Relaxed structures from a DFT study of P on O's site in Nb2O5 (C2/c)

They can include metastable forms and reference structures, such as a clean host or a free molecule. Learned potentials proposed many of the starting structures, and made any amorphous part.

A periodic cell (Nb20O49P, charge +4, net moment 1 μB), relaxed in DD-RSH-CAM:
70
Lattice="6.3972 -7.3394 0.0298 -7.8231 -2.4465 5.3619 -4.9713 -7.3394 -5.4214" pbc="T T T"
Nb -3.516 -11.081 -4.09
Nb -0.81 -13.492 -4.022
Nb -3.225 -5.976 -3.981
P -5.898 -8.698 -3.737
O -1.841 -10.076 -3.375
O -1.922 -15.015 -3.309
O -4.52 -9.207 -3.139
O -6.907 -9.685 -2.949
O 2.13 -12.083 -2.763
O -0.776 -12.494 -2.566
O -0.765 -7.587 -2.614
O -3.29 -11.833 -2.071
O 3.189 -9.506 -1.997
O -3.239 -7.013 -2.008
Nb -4.296 -13.393 -1.383
Nb -1.49 -10.933 -1.44
O 0.331 -10.356 -1.408
Nb -7.938 -8.495 -1.361
O -6.025 -7.917 -1.375
Nb -1.324 -6.172 -1.379
O -6.066 -12.807 -1.349
Nb 2.098 -10.963 -1.34
Nb 2.198 -6.121 -1.346
O 0.405 -5.488 -1.347
Nb -4.234 -8.374 -1.135
O -2.45 -14.335 -0.662
O -8.856 -11.939 -0.663
O -2.484 -9.427 -0.727
O 3.977 -7.068 -0.669
O -2.348 -4.543 -0.679
O -4.928 -10.052 -0.158
O -4.931 -14.92 -0.098
O 1.485 -7.612 -0.112
O -4.87 -5.1 -0.072
O 1.472 -2.716 -0.121
O -7.798 -14.511 0.095
O -1.474 -11.886 0.1
O -7.875 -9.552 0.06
O -1.426 -7.079 0.132
O -1.201 -2.029 0.265
O -10.365 -10.084 0.623
O -3.978 -7.638 0.624
O -3.868 -2.774 0.597
O -3.947 -12.535 0.675
O 2.436 -5.213 0.67
Nb -2.207 -3.901 1.135
Nb -8.504 -5.965 1.219
O -6.787 -11.678 1.309
Nb -8.563 -11.058 1.253
Nb -5.008 -11.043 1.306
Nb -2.054 -8.572 1.33
O -6.754 -6.729 1.265
O -0.34 -9.226 1.393
Nb 1.499 -8.58 1.362
Nb -5.023 -6.074 1.408
O -0.389 -4.302 1.352
O -3.127 -10.117 2.038
O -9.482 -7.636 1.962
O -3.122 -5.174 2.066
O -5.615 -9.558 2.546
O 0.682 -7.096 2.632
O -5.642 -4.631 2.593
O -2.179 -7.585 2.78
O -8.541 -5.158 2.795
O -4.648 -7.036 3.339
O -4.57 -2.195 3.384
Nb -2.862 -10.89 3.83
O -1.09 -10.352 4.045
Nb -2.873 -6.156 4.09
Nb -5.668 -3.651 4.093

A periodic cell (Nb20O49P, charge +1, net moment 2 μB), relaxed in DD-RSH-CAM:
70
Lattice="6.3972 -7.3394 0.0298 -7.8231 -2.4465 5.3619 -4.9713 -7.3394 -5.4214" pbc="T T T"
P -5.558 -7.642 -4.252
Nb -3.431 -6.174 -4.053
Nb -1.012 -13.311 -4.034
Nb -3.613 -10.967 -4.007
O -1.729 -10.153 -3.363
O -1.879 -14.947 -3.338
O 2.167 -12.022 -2.758
O -7.15 -9.985 -2.655
O -4.198 -9.568 -2.75
O -0.763 -7.606 -2.599
O -0.696 -12.514 -2.506
O -3.228 -11.951 -2.041
O 3.201 -9.448 -2.013
O -3.209 -7.019 -1.994
Nb -7.849 -8.553 -1.376
Nb 2.156 -6.11 -1.413
Nb -1.437 -6.047 -1.384
O 0.345 -5.49 -1.391
Nb -4.234 -13.464 -1.339
O -6.042 -12.839 -1.329
Nb -1.442 -10.962 -1.343
Nb 2.167 -10.997 -1.34
O 0.361 -10.38 -1.328
Nb -4.243 -8.494 -1.287
O -6.028 -7.915 -1.348
O 3.886 -7.01 -0.805
O -2.466 -14.375 -0.659
O -8.817 -11.981 -0.738
O -2.418 -9.44 -0.667
O -2.377 -4.472 -0.674
O -4.954 -14.969 -0.124
O -4.903 -10.049 -0.129
O 1.462 -7.592 -0.123
O -4.858 -5.114 -0.079
O 1.448 -2.654 -0.062
O -7.859 -14.503 0.115
O -1.485 -11.963 0.123
O -7.811 -9.545 0.062
O -1.455 -7.022 0.116
O -1.13 -1.56 0.346
O -10.21 -10.202 0.56
O 2.322 -5.21 0.643
O -3.84 -2.708 0.639
O -3.945 -12.571 0.689
O -3.952 -7.657 0.654
O -6.755 -11.701 1.276
Nb -8.595 -11.058 1.31
Nb -5.019 -11.07 1.311
O -0.341 -9.181 1.333
Nb -2.09 -8.518 1.278
O -6.758 -6.743 1.291
Nb -8.576 -6.127 1.295
O -0.419 -4.215 1.297
Nb 1.471 -8.547 1.358
Nb -4.99 -6.152 1.361
Nb -2.26 -3.741 1.366
O -3.124 -10.078 2.004
O -9.513 -7.654 1.995
O -3.12 -5.217 2.061
O -5.684 -9.546 2.484
O 0.689 -7.097 2.611
O -5.6 -4.669 2.585
O -2.179 -7.581 2.781
O -8.578 -5.164 2.808
O -4.666 -7.036 3.333
O -4.655 -2.148 3.369
Nb -2.879 -10.862 3.777
O -1.061 -10.345 3.893
Nb -5.65 -3.639 4.043
Nb -2.84 -6.131 4.065

A periodic cell (Nb20O49P, charge +6, atomic moments summing to 0.6 μB), relaxed in r2SCAN:
70
Lattice="6.3972 -7.3394 0.0298 -7.8231 -2.4465 5.3619 -4.9713 -7.3394 -5.4214" pbc="T T T"
Nb -0.913 -13.358 -4.064
Nb -3.587 -11.02 -4.065
Nb -3.245 -5.975 -4.019
O -1.737 -15.027 -3.422
O -1.825 -10.105 -3.378
P -5.904 -8.822 -3.441
O -4.447 -9.294 -3.1
O 2 -12.104 -2.891
O -6.91 -9.88 -2.822
O -0.75 -12.534 -2.455
O -0.693 -7.623 -2.525
O -3.282 -11.796 -2.049
O 3.177 -9.484 -1.999
O -3.233 -6.977 -2.038
O -5.995 -7.921 -1.896
Nb -4.281 -13.385 -1.41
O -6.063 -12.689 -1.371
Nb 2.079 -10.992 -1.402
Nb -1.449 -10.939 -1.406
O 0.333 -10.224 -1.408
Nb -1.293 -6.167 -1.366
Nb 2.162 -6.122 -1.419
Nb -7.958 -8.496 -1.338
O 0.405 -5.331 -1.323
Nb -4.13 -8.361 -1.068
O -2.378 -4.521 -0.755
O -2.413 -14.266 -0.691
O -8.849 -11.925 -0.678
O -2.479 -9.375 -0.714
O 3.934 -6.999 -0.66
O -5.015 -10.054 -0.309
O -4.918 -14.962 -0.232
O 1.418 -7.634 -0.226
O 1.431 -2.728 -0.198
O -4.898 -5.142 -0.148
O -7.791 -9.513 0.15
O -7.648 -14.567 0.215
O -1.396 -11.809 0.234
O -1.43 -7.041 0.234
O -1.224 -1.847 0.45
O -10.358 -10.132 0.631
O -3.857 -2.801 0.615
O -3.928 -12.575 0.666
O -3.997 -7.671 0.701
O 2.422 -5.252 0.718
Nb -2.279 -3.977 1.125
Nb -5.01 -11.029 1.242
O -6.781 -6.893 1.211
O -6.759 -11.83 1.293
Nb -8.521 -11.09 1.275
Nb 1.474 -8.587 1.312
Nb -8.489 -5.942 1.284
O -0.408 -4.352 1.339
O -0.307 -9.353 1.404
Nb -2.03 -8.586 1.403
Nb -5.094 -6.061 1.437
O -9.47 -7.654 1.95
O -3.154 -10.139 2.034
O -3.143 -5.289 2.096
O -5.7 -9.518 2.4
O 0.756 -7.067 2.504
O -5.71 -4.571 2.518
O -2.093 -7.624 2.926
O -8.5 -5.203 2.956
O -4.637 -6.992 3.382
O -4.557 -2.123 3.379
Nb -2.901 -10.913 3.911
O -1.11 -10.214 4.072
Nb -2.838 -6.129 4.13
Nb -5.733 -3.591 4.105
